Relaxed structures: Sn3Te4

One point defect at a time was put into Sn3Te4: Te-on-Sn antisite (site 2 of 2); Te interstitial; Ne interstitial. The perfect cell has 28 atoms. Its lattice was held, and the atoms relaxed.

Sn3Te4 (R-3m), relaxed in r2SCAN+rVV10 (our DFT code):
{"group": "R-3m", "cell": {"a": 4.279, "c": 42.279}, "sites": [["Sn", "3a", 0, 0, 0], ["Sn", "6c", 0, 0, 0.2416], ["Te", "6c", 0, 0, 0.1302], ["Te", "6c", 0, 0, 0.3764]]}

Sn3Te4 (R-3m), relaxed in rVV10 (our DFT code):
{"group": "R-3m", "cell": {"a": 4.391, "c": 42.385}, "sites": [["Sn", "3a", 0, 0, 0], ["Sn", "6c", 0, 0, 0.2395], ["Te", "6c", 0, 0, 0.1334], ["Te", "6c", 0, 0, 0.3776]]}

Sn3Te4 (R-3m), relaxed in vdW-DF2 (VASP):
{"group": "R-3m", "cell": {"a": 4.538, "c": 44.344}, "sites": [["Sn", "3a", 0, 0, 0], ["Sn", "6c", 0, 0, 0.2392], ["Te", "6c", 0, 0, 0.1317], ["Te", "6c", 0, 0, 0.3759]]}

A neutral Te-on-Sn antisite (site 2 of 2) in Sn3Te4 (R-3m), 28-atom cell, relaxed in r2SCAN+rVV10 (our DFT code):
{"group": "R3m", "cell": {"a": 8.557, "c": 42.279}, "sites": [["Sn", "3a", 0, 0, 0.2402], ["Sn", "3a", 0, 0, 0.9985], ["Sn", "9b", 0.0012, 0.5006, 0.2411], ["Sn", "9b", 0.0013, 0.5007, 0.0001], ["Sn", "9b", 0.0014, 0.5007, 0.7582], ["Te", "3a", 0, 0, 0.1306], ["Te", "3a", 0, 0, 0.3775], ["Te", "3a", 0, 0, 0.6248], ["Te", "3a", 0, 0, 0.7569], ["Te", "3a", 0, 0, 0.8698], ["Te", "9b", 0.002, 0.501, 0.1312], ["Te", "9b", 0.1671, 0.3341, 0.7106], ["Te", "9b", 0.1671, 0.3343, 0.9571], ["Te", "9b", 0.1678, 0.3357, 0.2021]]}

A neutral Te-on-Sn antisite (site 2 of 2) in Sn3Te4 (R-3m), 28-atom cell, relaxed in rVV10 (our DFT code):
{"group": "R3m", "cell": {"a": 8.782, "c": 42.385}, "sites": [["Sn", "3a", 0, 0, 0.0016], ["Sn", "3a", 0, 0, 0.7618], ["Sn", "9b", 0.1674, 0.3348, 0.094], ["Sn", "9b", 0.1674, 0.3349, 0.3333], ["Sn", "9b", 0.1676, 0.3353, 0.5732], ["Te", "3a", 0, 0, 0.1326], ["Te", "3a", 0, 0, 0.2413], ["Te", "3a", 0, 0, 0.3761], ["Te", "3a", 0, 0, 0.6211], ["Te", "3a", 0, 0, 0.8664], ["Te", "9b", 0.0005, 0.5003, 0.3772], ["Te", "9b", 0.0014, 0.5007, 0.6216], ["Te", "9b", 0.0036, 0.5018, 0.134], ["Te", "9b", 0.0037, 0.5019, 0.8662]]}

A neutral Te-on-Sn antisite (site 2 of 2) in Sn3Te4 (R-3m), 28-atom cell, relaxed in vdW-DF2 (VASP):
{"group": "R3m", "cell": {"a": 9.075, "c": 44.344}, "sites": [["Sn", "3a", 0, 0, 0.2364], ["Sn", "3a", 0, 0, 0.997], ["Sn", "9b", 0.0003, 0.5002, 0.7597], ["Sn", "9b", 0.0008, 0.5004, 0.9998], ["Sn", "9b", 0.0009, 0.5005, 0.2375], ["Te", "3a", 0, 0, 0.1315], ["Te", "3a", 0, 0, 0.3803], ["Te", "3a", 0, 0, 0.6269], ["Te", "3a", 0, 0, 0.7571], ["Te", "3a", 0, 0, 0.8676], ["Te", "9b", 0.0005, 0.5003, 0.3802], ["Te", "9b", 0.1668, 0.3336, 0.959], ["Te", "9b", 0.1679, 0.3359, 0.2], ["Te", "9b", 0.1689, 0.3378, 0.4649]]}

A neutral Te interstitial in Sn3Te4 (R-3m), 28-atom cell, relaxed in r2SCAN+rVV10 (our DFT code):
{"group": "R-3m", "cell": {"a": 8.557, "c": 42.279}, "sites": [["Sn", "3a", 0, 0, 0], ["Sn", "6c", 0, 0, 0.2492], ["Sn", "9e", 0, 0.5, 0], ["Sn", "18h", 0.0027, 0.5013, 0.7574], ["Te", "3b", 0, 0, 0.5], ["Te", "6c", 0, 0, 0.1295], ["Te", "6c", 0, 0, 0.3759], ["Te", "18h", 0.0013, 0.5006, 0.6236], ["Te", "18h", 0.0146, 0.5073, 0.871]]}

A neutral Te interstitial in Sn3Te4 (R-3m), 28-atom cell, relaxed in rVV10 (our DFT code):
{"group": "R-3m", "cell": {"a": 8.782, "c": 42.385}, "sites": [["Sn", "3b", 0, 0, 0.5], ["Sn", "6c", 0, 0, 0.2507], ["Sn", "9d", 0, 0.5, 0.5], ["Sn", "18h", 0.004, 0.502, 0.259], ["Te", "3a", 0, 0, 0], ["Te", "6c", 0, 0, 0.1232], ["Te", "6c", 0, 0, 0.3679], ["Te", "18h", 0.0031, 0.5015, 0.123], ["Te", "18h", 0.0179, 0.5089, 0.3693]]}

A neutral Te interstitial in Sn3Te4 (R-3m), 28-atom cell, relaxed in vdW-DF2 (VASP):
{"group": "R-3m", "cell": {"a": 9.075, "c": 44.344}, "sites": [["Sn", "3b", 0, 0, 0.5], ["Sn", "6c", 0, 0, 0.2496], ["Sn", "9d", 0, 0.5, 0.5], ["Sn", "18h", 0.0048, 0.5024, 0.2592], ["Te", "3a", 0, 0, 0], ["Te", "6c", 0, 0, 0.1244], ["Te", "6c", 0, 0, 0.3691], ["Te", "18h", 0.0004, 0.5002, 0.1236], ["Te", "18h", 0.0101, 0.5051, 0.3703]]}

A neutral Ne interstitial in Sn3Te4 (R-3m), 28-atom cell, relaxed in r2SCAN+rVV10 (our DFT code):
{"group": "R-3m", "cell": {"a": 8.557, "c": 42.279}, "sites": [["Ne", "3b", 0, 0, 0.5], ["Sn", "3a", 0, 0, 0], ["Sn", "6c", 0, 0, 0.2457], ["Sn", "9e", 0, 0.5, 0], ["Sn", "18h", 0.0006, 0.5003, 0.7576], ["Te", "6c", 0, 0, 0.1295], ["Te", "6c", 0, 0, 0.3761], ["Te", "18h", 0.002, 0.501, 0.6244], ["Te", "18h", 0.0129, 0.5064, 0.8724]]}

A neutral Ne interstitial in Sn3Te4 (R-3m), 28-atom cell, relaxed in rVV10 (our DFT code):
{"group": "R-3m", "cell": {"a": 8.782, "c": 42.385}, "sites": [["Ne", "3a", 0, 0, 0], ["Sn", "3b", 0, 0, 0.5], ["Sn", "6c", 0, 0, 0.2561], ["Sn", "9d", 0, 0.5, 0.5], ["Sn", "18h", 0.0001, 0.5, 0.7395], ["Te", "6c", 0, 0, 0.1225], ["Te", "6c", 0, 0, 0.3666], ["Te", "18h", 0.0037, 0.5018, 0.1232], ["Te", "18h", 0.0171, 0.5086, 0.3689]]}

A neutral Ne interstitial in Sn3Te4 (R-3m), 28-atom cell, relaxed in vdW-DF2 (VASP):
{"group": "R-3m", "cell": {"a": 9.075, "c": 44.344}, "sites": [["Ne", "3a", 0, 0, 0], ["Sn", "3b", 0, 0, 0.5], ["Sn", "6c", 0, 0, 0.2566], ["Sn", "9d", 0, 0.5, 0.5], ["Sn", "18h", 0.001, 0.5005, 0.2607], ["Te", "6c", 0, 0, 0.1241], ["Te", "6c", 0, 0, 0.3681], ["Te", "18h", 0.0034, 0.5017, 0.1247], ["Te", "18h", 0.0146, 0.5073, 0.3706]]}
